Computed properties of SnGeSb4Te8 (R-3m)

The starting structure is that of SnSb2Te4 (R-3m), with 1/2 of the Sn replaced by Ge in one ordered arrangement.

How was it computed?
The DFT code relaxed the cell in rVV10, with the DFT code's soft PAW datasets, plane waves to 420 eV, Gaussian smearing of 0.02 eV.

Computing times, on virtual CPUs of a shared Intel Xeon (Granite Rapids) server
Method | k-points | One run
rVV10 | 6×6×6 | 2.5 min on 6 CPUs
One run is the wall time to compute the 14-atom cell from scratch, at fixed geometry with those k-points, plus any analysis of its bands, orbitals and charges, which differs between methods.

Spin-orbit coupling is left out of the properties listed below, though the crystal holds Te. The geometry comes from the rVV10 functional, which tends to make lattice constants too large, by up to about 3%.

Where are the atoms?
The crystal is trigonal (R-3m). Its primitive cell in POSCAR format:
SnGeSb4Te8
1.0
-2.1996 0.0001 -3.8099
-2.1997 0 3.8099
-0.0003 27.8183 -2.5401
Ge Sn Sb Te
1 1 4 8
Direct
0.5 0.5 0.5
0 0 0
0.7142 0.2858 0.8575
0.7885 0.2115 0.6344
0.2115 0.7885 0.3656
0.2858 0.7142 0.1425
0.5653 0.4347 0.3042
0.9321 0.0678 0.2035
0.6435 0.3565 0.0696
0.8538 0.1462 0.4385
0.0679 0.9322 0.7965
0.4347 0.5653 0.6958
0.1462 0.8538 0.5615
0.3565 0.6435 0.9304

Sn has 6 Te at 3.19 Å; Ge has 6 Te at 3.06 Å; Sb has 6 Te at 3.05 to 3.25 Å.

What does the calculation predict?
Property | rVV10
Band gap (eV) | 0.19
Formation energy (eV/atom) | −0.146
Volume per atom (Å³) | 33.30
Bulk modulus (GPa) | 36
Shear modulus (GPa) | 22
Highest TO phonon at Γ (cm⁻¹) | 156

The rVV10 gap is so narrow that the bands may be crossed or inverted.

What is known of its stability?
At 0 K, rVV10 finds a vibration that is very soft or unstable.